Relaxed structures: NaMnF4

Films of NaMnF4 with (001) faces were cut to different thicknesses. Each has the bulk's composition, and bare surfaces. The in-plane lattice was held at the bulk's, and all atoms relaxed.

NaMnF4 (P21/c), spin-polarized, relaxed in PBE (GPAW):
{"group": "P2_1/c", "cell": {"a": 5.838, "b": 5.004, "c": 5.929, "beta": 108.87}, "sites": [["F", "4e", 0.1215, 0.7376, 0.8377], ["F", "4e", 0.3055, 0.1512, 0.1156], ["Mn", "2a", 0, 0, 0], ["Na", "2d", 0.5, 0, 0.5]]}

The (001) surface of NaMnF4 (P21/c), 5.6 Å film, spin-polarized, relaxed in PBE (GPAW):
12
Lattice="5.837 0 0 0 5.0047 0 0 0 17.6272" pbc="T T F"
F 0.059 3.855 6.639
F 3.358 3.274 6.757
Na 1.902 4.909 7.408
Mn 4.883 2.601 7.49
F 0.599 1.721 8.034
F 3.863 1.158 8.218
F 4.936 3.66 9.409
F 2.363 4.223 9.593
Mn 3.916 0.098 10.137
Na 1.06 2.407 10.22
F 5.441 0.772 10.87
F 2.903 1.352 10.988

The (001) surface of NaMnF4 (P21/c), 8.4 Å film, spin-polarized, relaxed in PBE (GPAW):
18
Lattice="5.837 0 0 0 5.0047 0 0 0 20.4322" pbc="T T F"
F 0.074 3.812 6.624
F 3.366 3.237 6.751
Na 1.928 4.905 7.379
Mn 4.894 2.56 7.48
F 0.614 1.696 8.034
F 3.881 1.148 8.254
F 4.94 3.64 9.38
F 2.366 4.245 9.566
Mn 3.92 0 10.216
Na 1.002 2.502 10.216
F 5.475 0.76 10.866
F 2.901 1.365 11.052
F 3.959 3.857 12.178
F 1.39 3.309 12.398
Mn 2.947 2.445 12.952
Na 0.075 0.099 13.054
F 4.475 1.768 13.682
F 1.93 1.192 13.808

The (001) surface of NaMnF4 (P21/c), 11.2 Å film, spin-polarized, relaxed in PBE (GPAW):
24
Lattice="5.837 0 0 0 5.0047 0 0 0 23.2372" pbc="T T F"
F 0.081 3.814 6.595
F 3.37 3.258 6.73
Na 1.923 4.914 7.37
Mn 4.893 2.58 7.469
F 0.608 1.705 8.028
F 3.869 1.183 8.261
F 4.95 3.673 9.353
F 2.369 4.266 9.561
Mn 3.927 0.028 10.204
Na 1.038 2.484 10.195
F 5.489 0.767 10.862
F 2.919 1.355 11.093
F 3.963 3.858 12.144
F 1.394 3.269 12.375
Mn 2.955 2.53 13.034
Na 0.007 4.986 13.042
F 4.513 1.764 13.676
F 1.932 1.171 13.884
F 3.013 3.686 14.976
F 0.438 4.208 15.209
Mn 1.989 0.078 15.768
Na 4.959 2.412 15.867
F 3.512 0.756 16.507
F 0.965 1.312 16.642
